Relaxed structures: TiS2

In TiS2, every Ti atom was replaced by V or Hf. Each began in the structure of TiS2, and the atoms and the lattice relaxed within its symmetry.

TiS2 (P-3m1), relaxed in rev-vdW-DF2 (VASP):
{"group": "P-3m1", "cell": {"a": 3.386, "c": 5.652}, "sites": [["S", "2d", "1/3", "2/3", 0.2524], ["Ti", "1a", 0, 0, 0]]}

HfS2 (P-3m1), relaxed in rev-vdW-DF2 (VASP):
{"group": "P-3m1", "cell": {"a": 3.613, "c": 5.827}, "sites": [["Hf", "1a", 0, 0, 0], ["S", "2d", "1/3", "2/3", 0.2495]]}

VS2 (P-3m1), held on the lattice of TiS2, spin-polarized, relaxed in rev-vdW-DF2 (VASP):
{"group": "P-3m1", "cell": {"a": 3.385, "c": 5.656}, "sites": [["S", "2d", "1/3", "2/3", 0.2443], ["V", "1a", 0, 0, 0]]}

VS2 (P-3m1), held on the lattice of TiS2, spin-polarized, relaxed in r2SCAN+rVV10 (VASP):
{"group": "P-3m1", "cell": {"a": 3.412, "c": 5.736}, "sites": [["S", "2d", "1/3", "2/3", 0.2383], ["V", "1a", 0, 0, 0]]}

VS2 (P-3m1), held on the lattice of TiS2, spin-polarized, relaxed in LDA (SIESTA):
{"group": "P-3m1", "cell": {"a": 3.326, "c": 5.443}, "sites": [["S", "2d", "1/3", "2/3", 0.2555], ["V", "1a", 0, 0, 0]]}
